Relaxed structures: Ge4H

The hydrogen that caps both faces of a (0001) film of Ge was replaced by F, Cl or Br. The film has 10 atoms in its cell. They relaxed, at the in-plane lattice that an earlier step gave it.

A sheet of Ge4H, relaxed in optB88-vdW (SIESTA):
10
Lattice="4.0146 0 0 -2.0073 3.4768 0 0 0 26.7828" pbc="T T F"
H 0 2.318 6.373
Ge 0 2.318 7.946
Ge 0 0 8.775
Ge 0 0 11.263
Ge 2.007 1.159 12.132
Ge 2.007 1.159 14.651
Ge 0 0 15.52
Ge 0 0 18.008
Ge 0 2.318 18.837
H 0 2.318 20.41

A sheet of Ge4H, with F for the outermost H, relaxed in optB88-vdW (SIESTA):
10
Lattice="4.0146 0 0 -2.0073 3.4768 0 0 0 26.9984" pbc="T T F"
F 0 2.318 6.261
Ge 0 2.318 8.046
Ge 0 0 8.851
Ge 0 0 11.354
Ge 2.007 1.159 12.237
Ge 2.007 1.159 14.762
Ge 0 0 15.644
Ge 0 0 18.148
Ge 0 2.318 18.952
F 0 2.318 20.738

A sheet of Ge4H, with Cl for the outermost H, relaxed in optB88-vdW (SIESTA):
10
Lattice="4.0146 0 0 -2.0073 3.4768 0 0 0 27.8984" pbc="T T F"
Cl 0 2.318 6.262
Ge 0 2.318 8.473
Ge 0 0 9.302
Ge 0 0 11.807
Ge 2.007 1.159 12.687
Ge 2.007 1.159 15.212
Ge 0 0 16.092
Ge 0 0 18.596
Ge 0 2.318 19.426
Cl 0 2.318 21.637

A sheet of Ge4H, with Br for the outermost H, relaxed in optB88-vdW (SIESTA):
10
Lattice="4.0146 0 0 -2.0073 3.4768 0 0 0 28.2584" pbc="T T F"
Br 0 2.318 6.272
Ge 0 2.318 8.639
Ge 0 0 9.476
Ge 0 0 11.983
Ge 2.007 1.159 12.865
Ge 2.007 1.159 15.394
Ge 0 0 16.276
Ge 0 0 18.782
Ge 0 2.318 19.62
Br 0 2.318 21.987
